Relaxed structures: LaBiO3

Films of LaBiO3 were cut with (0001) or (10-11) faces. Each has the bulk's composition, and bare surfaces. Indices refer to the conventional cell of the ordered crystal (R-3). The in-plane lattice was held at the bulk's, and all atoms relaxed.

LaBiO3 (R-3), relaxed in HSE06 (VASP):
{"group": "R-3", "cell": {"a": 6.308, "c": 15.205}, "sites": [["Bi", "6c", 0, 0, 0.3484], ["La", "6c", 0, 0, 0.1314], ["O", "18f", 0.0388, 0.2795, 0.7438]]}

LaBiO3 (R-3), relaxed in vdW-DF-cx (SIESTA):
{"group": "R-3", "cell": {"a": 6.292, "c": 14.888}, "sites": [["Bi", "6c", 0, 0, 0.3598], ["La", "6c", 0, 0, 0.1319], ["O", "18f", 0.0189, 0.2793, 0.7456]]}

The (0001) surface of LaBiO3 (R-3), 9.9 Å film, relaxed in r2SCAN (VASP):
20
Lattice="6.318 0 0 -3.159 5.4716 0 0 0 21.8655" pbc="T T F"
La 3.159 1.824 6.525
O 4.487 0.41 7.465
O 1.27 1.381 7.465
O 3.72 3.681 7.465
Bi 0 3.648 8.327
Bi 0 0 8.686
O -0.835 2.233 9.725
O 1.642 3.631 9.725
O -0.807 5.078 9.725
La 3.159 1.824 10.224
La 0 3.648 11.642
O 3.966 0.393 12.141
O 1.517 1.84 12.141
O 3.994 3.238 12.141
Bi 0 0 13.18
Bi 3.159 1.824 13.539
O -0.561 1.791 14.401
O 1.889 4.091 14.401
O -1.328 5.062 14.401
La 0 3.648 15.341

The (0001) surface of LaBiO3 (R-3), 9.9 Å film, relaxed in PBEsol (VASP):
20
Lattice="6.2582 0 0 -3.1291 5.4197 0 0 0 21.8655" pbc="T T F"
La 3.129 1.807 6.538
O 4.389 0.381 7.52
O 1.265 1.428 7.52
O 3.733 3.61 7.52
Bi 0 3.613 8.341
Bi 0 0 8.764
O -0.793 2.173 9.772
O 1.644 3.647 9.772
O -0.851 5.02 9.772
La 3.129 1.807 10.212
La 0 3.613 11.653
O 3.98 0.399 12.094
O 1.485 1.773 12.094
O 3.922 3.247 12.094
Bi 0 0 13.102
Bi 3.129 1.807 13.525
O -0.604 1.809 14.346
O 1.864 3.992 14.346
O -1.26 5.038 14.346
La 0 3.613 15.328

The (0001) surface of LaBiO3 (R-3), 9.9 Å film, relaxed in vdW-DF-cx (SIESTA):
20
Lattice="6.2918 0 0 -3.1459 5.4488 0 0 0 21.8655" pbc="T T F"
La 3.146 1.816 6.519
O 4.302 0.402 7.655
O 1.343 1.523 7.655
O 3.793 3.524 7.655
Bi 0 3.633 8.368
Bi 0 0 8.927
O -0.717 2.124 9.87
O 1.665 3.765 9.87
O -0.947 5.008 9.87
La 3.146 1.816 10.101
La 0 3.633 11.764
O 4.093 0.441 11.995
O 1.481 1.683 11.995
O 3.863 3.324 11.995
Bi 0 0 12.939
Bi 3.146 1.816 13.498
O -0.647 1.925 14.21
O 1.803 3.926 14.21
O -1.156 5.047 14.21
La 0 3.633 15.346

The (10-11) surface of LaBiO3 (R-3), 10.2 Å film, relaxed in r2SCAN (VASP):
20
Lattice="6.1714 0.0113 0 -2.9472 5.4222 0 0 0 22.8283" pbc="T T F"
O -1.797 3.428 6.701
Bi 4.468 1.379 6.98
O -0.04 1.703 8.232
La -1.861 4.883 8.291
O 2.021 4.708 8.377
O 2.981 1.321 8.539
La 1.417 2.973 9.503
O 4.162 3.451 10.196
Bi 4.228 1.257 10.544
O 2.244 1.387 11.3
O 0.724 4.199 11.528
Bi -1.261 4.329 12.284
O 4.977 2.146 12.632
La 1.55 2.613 13.326
O -0.014 4.265 14.289
La 4.829 0.703 14.537
O 0.947 0.878 14.451
O 3.007 3.883 14.596
Bi -1.5 4.206 15.848
O 4.764 2.157 16.127

The (10-11) surface of LaBiO3 (R-3), 10.2 Å film, relaxed in PBEsol (VASP):
20
Lattice="6.1319 -0.0001 0 -2.9383 5.382 0 0 0 22.8283" pbc="T T F"
O -1.771 3.464 6.757
Bi 4.468 1.395 7.026
O -0.053 1.754 8.351
O 2.003 4.733 8.409
La -1.838 4.883 8.366
O 2.931 1.313 8.536
La 1.461 2.977 9.548
O 4.022 3.444 10.234
Bi 4.213 1.211 10.537
O 2.197 1.32 11.308
O 0.742 4.213 11.52
Bi -1.275 4.323 12.292
O -1.084 2.089 12.594
La 1.477 2.557 13.28
O 0.007 4.22 14.292
O 0.935 0.801 14.419
La 4.777 0.65 14.463
O 2.991 3.78 14.477
Bi -1.529 4.139 15.802
O 4.709 2.069 16.071

The (10-11) surface of LaBiO3 (R-3), 10.2 Å film, relaxed in HSE06 (VASP):
20
Lattice="6.2438 -0.036 0 -3.0234 5.4631 0 0 0 22.8283" pbc="T T F"
O -1.777 3.433 6.767
Bi 4.558 1.35 7.035
O -0.021 1.697 8.277
La -1.92 4.919 8.312
O 2.056 4.694 8.369
O 3.036 1.278 8.556
La 1.461 2.97 9.5
O 4.161 3.422 10.2
Bi 4.238 1.261 10.557
O 2.288 1.412 11.333
O 0.672 4.17 11.496
Bi -1.278 4.321 12.271
O 5.042 2.124 12.628
La 1.498 2.612 13.328
O -0.077 4.304 14.272
La 4.879 0.663 14.516
O 0.904 0.888 14.459
O 2.98 3.885 14.551
Bi -1.599 4.232 15.793
O 4.737 2.149 16.061

The (10-11) surface of LaBiO3 (R-3), 10.2 Å film, relaxed in vdW-DF-cx (SIESTA):
20
Lattice="6.15 0.0087 0 -2.9393 5.4022 0 0 0 22.8283" pbc="T T F"
O -1.79 3.715 6.765
Bi 4.461 1.616 6.99
O 2.835 1.476 8.439
O -0.174 1.935 8.518
O 1.935 4.948 8.489
La -1.852 5.062 8.487
La 1.473 3.112 9.621
O 3.919 3.552 10.293
Bi 4.245 1.211 10.461
O 2.048 1.202 11.165
O 0.907 4.361 11.664
Bi -1.29 4.352 12.367
O -0.964 2.011 12.535
La 1.482 2.45 13.208
La 4.807 0.501 14.341
O 1.02 0.615 14.339
O 3.128 3.628 14.311
O 0.12 4.087 14.389
Bi -1.507 3.947 15.839
O 4.744 1.848 16.063
